Relaxed structures: KHgAs

In KHgAs, every Hg atom was replaced by Zn or Pb. Each began in the structure of KHgAs, and the atoms and the lattice relaxed within its symmetry.

KPbAs (P63/mmc), held on the lattice of KHgAs, relaxed in PBEsol (VASP):
{"group": "P6_3/mmc", "cell": {"a": 4.534, "c": 9.957}, "sites": [["As", "2c", "1/3", "2/3", 0.25], ["K", "2a", 0, 0, 0], ["Pb", "2d", "1/3", "2/3", 0.75]]}
